Relaxed structures: Cs2MgI4

In Cs2MgI4, a fraction x of the Cs atoms was replaced by Rb. Every composition used one cell of 7 atoms with 2 of these sites, and the atoms and the lattice relaxed.

Cs2MgI4 (I4/mmm), relaxed in HSE06 (VASP):
{"group": "I4/mmm", "cell": {"a": 5.892, "c": 18.954}, "sites": [["Cs", "4e", 0, 0, 0.3595], ["I", "4c", 0, 0.5, 0], ["I", "4e", 0, 0, 0.1533], ["Mg", "2a", 0, 0, 0]]}

Cs2MgI4 (I4/mmm), relaxed in PBEsol (GPAW):
{"group": "I4/mmm", "cell": {"a": 5.803, "c": 18.593}, "sites": [["Cs", "4e", 0, 0, 0.36], ["I", "4c", 0, 0.5, 0], ["I", "4e", 0, 0, 0.1556], ["Mg", "2a", 0, 0, 0]]}

Cs2MgI4 (I4/mmm), relaxed in vdW-DF2 (VASP):
{"group": "I4/mmm", "cell": {"a": 5.974, "c": 19.293}, "sites": [["Cs", "4e", 0, 0, 0.3578], ["I", "4c", 0, 0.5, 0], ["I", "4e", 0, 0, 0.1565], ["Mg", "2a", 0, 0, 0]]}

Cs2MgI4 (I4/mmm), relaxed in WC (Quantum ESPRESSO):
{"group": "I4/mmm", "cell": {"a": 5.811, "c": 18.593}, "sites": [["Cs", "4e", 0, 0, 0.3606], ["I", "4c", 0, 0.5, 0], ["I", "4e", 0, 0, 0.1554], ["Mg", "2a", 0, 0, 0]]}

Cs2MgI4 (I4/mmm), relaxed in r2SCAN+rVV10 (VASP):
{"group": "I4/mmm", "cell": {"a": 5.802, "c": 18.774}, "sites": [["Cs", "4e", 0, 0, 0.3587], ["I", "4c", 0, 0.5, 0], ["I", "4e", 0, 0, 0.1561], ["Mg", "2a", 0, 0, 0]]}

CsRbMgI4 (I4mm), relaxed in PBEsol (GPAW):
{"group": "I4mm", "cell": {"a": 5.782, "c": 18.282}, "sites": [["Cs", "2a", 0, 0, 0.3603], ["I", "2a", 0, 0, 0.1569], ["I", "2a", 0, 0, 0.8408], ["I", "4b", 0, 0.5, 0.0025], ["Mg", "2a", 0, 0, 0.9988], ["Rb", "2a", 0, 0, 0.6382]]}

CsRbMgI4 (I4mm), relaxed in r2SCAN (VASP):
{"group": "I4mm", "cell": {"a": 5.844, "c": 18.612}, "sites": [["Cs", "2a", 0, 0, 0.3594], ["I", "2a", 0, 0, 0.1562], ["I", "2a", 0, 0, 0.8417], ["I", "4b", 0, 0.5, 0.0024], ["Mg", "2a", 0, 0, 0.9993], ["Rb", "2a", 0, 0, 0.6386]]}

CsRbMgI4 (I4mm), relaxed in vdW-DF2 (VASP):
{"group": "I4mm", "cell": {"a": 5.942, "c": 18.926}, "sites": [["Cs", "2a", 0, 0, 0.3582], ["I", "2a", 0, 0, 0.1578], ["I", "2a", 0, 0, 0.8393], ["I", "4b", 0, 0.5, 0.0028], ["Mg", "2a", 0, 0, 0.999], ["Rb", "2a", 0, 0, 0.6401]]}

CsRbMgI4 (I4mm), relaxed in WC (Quantum ESPRESSO):
{"group": "I4mm", "cell": {"a": 5.794, "c": 18.3}, "sites": [["Cs", "2a", 0, 0, 0.3607], ["I", "2a", 0, 0, 0.1568], ["I", "2a", 0, 0, 0.8413], ["I", "4b", 0, 0.5, 0.0022], ["Mg", "2a", 0, 0, 0.999], ["Rb", "2a", 0, 0, 0.6378]]}

CsRbMgI4 (I4mm), relaxed in r2SCAN+rVV10 (VASP):
{"group": "I4mm", "cell": {"a": 5.775, "c": 18.448}, "sites": [["Cs", "2a", 0, 0, 0.3592], ["I", "2a", 0, 0, 0.1575], ["I", "2a", 0, 0, 0.8399], ["I", "4b", 0, 0.5, 0.0025], ["Mg", "2a", 0, 0, 0.999], ["Rb", "2a", 0, 0, 0.6394]]}

Rb2MgI4 (I4/mmm), relaxed in HSE06 (VASP):
{"group": "I4/mmm", "cell": {"a": 5.834, "c": 18.248}, "sites": [["I", "4c", 0, 0.5, 0], ["I", "4e", 0, 0, 0.159], ["Mg", "2a", 0, 0, 0], ["Rb", "4e", 0, 0, 0.361]]}

Rb2MgI4 (I4/mmm), relaxed in PBEsol (GPAW):
{"group": "I4/mmm", "cell": {"a": 5.761, "c": 17.941}, "sites": [["I", "4c", 0, 0.5, 0], ["I", "4e", 0, 0, 0.1608], ["Mg", "2a", 0, 0, 0], ["Rb", "4e", 0, 0, 0.3617]]}

Rb2MgI4 (I4/mmm), relaxed in r2SCAN+rVV10 (VASP):
{"group": "I4/mmm", "cell": {"a": 5.747, "c": 18.093}, "sites": [["I", "4c", 0, 0.5, 0], ["I", "4e", 0, 0, 0.1616], ["Mg", "2a", 0, 0, 0], ["Rb", "4e", 0, 0, 0.3608]]}
